Monoclinic ZrTaW2C4 from first principles

The starting structure is that of TaC (Fm-3m), with 1/2 of the Ta replaced by W and 1/4 of the Ta replaced by Zr in one ordered arrangement.

How was it computed?
Structure relaxed by r2SCAN in our DFT code. Also run on that structure: the hybrid HSE06 (our DFT code). Relaxed separately: PBEsol (our DFT code).

Computing times, on virtual CPUs of a shared AMD EPYC server
Method | k-points | One run
r2SCAN (our DFT code) | 6×11×4 | 1.8 min on 1 CPU
r2SCAN (VASP) | 6×11×4 | not given
PBEsol (our DFT code) | 6×11×4 | 66 s on 1 CPU
r2SCAN+D3(BJ)+SOC (our DFT code) | 6×11×4 | 82 s on 4 CPUs
HSE06 (our DFT code) | 6×10×4 | 54 s on 8 CPUs
HSE12s (our DFT code) | 6×10×4 | 73 s on 8 CPUs
One run is the wall time to compute the 16-atom cell from scratch, at fixed geometry with those k-points, plus any analysis of its bands, orbitals and charges, which differs between methods.

The formation energy's elemental references include diamond-cubic C. HSE06 tends to make a metal's bands too wide and its moments too large, so a GGA is often nearer to measurement. The density of states is a broadened average over interpolated bands, and can be 20% or more from the value at the Fermi level itself.

Where are the atoms?
data_ZrTaW2C4
_symmetry_space_group_name_H-M 'P21/m'
_symmetry_Int_Tables_number 11
_cell_length_a 6.289
_cell_length_b 3.136
_cell_length_c 9.52
_cell_angle_alpha 90
_cell_angle_beta 107.62
_cell_angle_gamma 90
loop_
_atom_site_label
_atom_site_fract_x
_atom_site_fract_y
_atom_site_fract_z
C1 0.1902 0.75 0.1377
C2 0.3152 0.25 0.8857
C3 0.5635 0.25 0.3694
C4 0.0831 0.25 0.3691
Zr1 0.1774 0.25 0.6336
Ta1 0.4271 0.25 0.1277
W1 0.9456 0.25 0.1057
W2 0.3388 0.75 0.3941

What is known of its stability?
At 0 K, PBEsol finds no imaginary vibration at the zone centre, though the machine-learned potential PET-OMAD-S finds it unstable, with imaginary vibration in a supercell of 32 atoms (down to 44i cm⁻¹).

What does the calculation predict?
Property | Method and value
Formation energy (eV/atom) | r2SCAN gives −0.398, PBEsol gives −0.369
Volume per atom (Å³) | r2SCAN gives 11.19, PBEsol gives 10.96
Bulk modulus (GPa) | PBEsol gives 325
Density of states within 0.4 eV of E_F (states/eV per atom) | r2SCAN gives 0.24, HSE06 gives 0.18, PBEsol gives 0.29

It has no band gap in r2SCAN, and the states at the Fermi level are mainly W d and C p. It has none in HSE06 or HSE12s either.